Crystal record: Ta2MoCoIr2Si3 (Amm2)

Ta2MoCoIr2Si3 was built from Ti2MoCo3Si3 (Amm2; itself made from TiCoSi by substitution) by replacing 66.7% of the Co by Ir in an ordered pattern, then replacing Ti by Ta.

PBEsol: plane-wave DFT (VASP), gave the structure
MACE-MPA-0: machine-learned potential, relaxed for itself

Computing times, on virtual CPUs of a shared Intel Xeon server
Method | k-points | One run
PBEsol (VASP) | 9×7×7 | not given
r2SCAN (Quantum ESPRESSO) | 9×7×7 | 5 min on 16 CPUs
r2SCAN-L (VASP) | 9×7×7 | not given
MACE-MPA-0 | n/a | under 1 s on 1 CPU
One run is the wall time to compute the 9-atom cell from scratch, at fixed geometry with those k-points, plus any analysis of its bands, orbitals and charges, which differs between methods.

The properties listed below are for a state with no moment on Co. The density of states is a broadened average over interpolated bands, and can be 20% or more from the value at the Fermi level itself.

{"space_group": "Amm2 (No. 38)", "abc_angstrom": [3.796, 10.603, 6.228], "angles": [90, 90, 90], "sites": [["Si", "4d", 0, 0.3464, 0.0012], ["Si", "2b", 0.5, 0, 0.9849], ["Ta", "4e", 0.5, 0.2033, 0.2145], ["Ir", "4d", 0, 0.3697, 0.3811], ["Co", "2a", 0, 0, 0.2456], ["Mo", "2b", 0.5, 0, 0.576]]}

At 0 K, MACE-MPA-0 finds no imaginary vibration in a supercell of 72 atoms.

Method | Formation energy (eV/atom) | Volume per atom (Å³) | Bulk modulus (GPa) | Density of states at E_F (states/eV per atom)
PBEsol | −0.667 | 13.93 | n/a | 0.82
MACE-MPA-0 | −0.637 | 14.03 | 252 | n/a

It has no band gap in PBEsol, and the states at the Fermi level are mainly Mo d, Ta d, Co d and Ir d.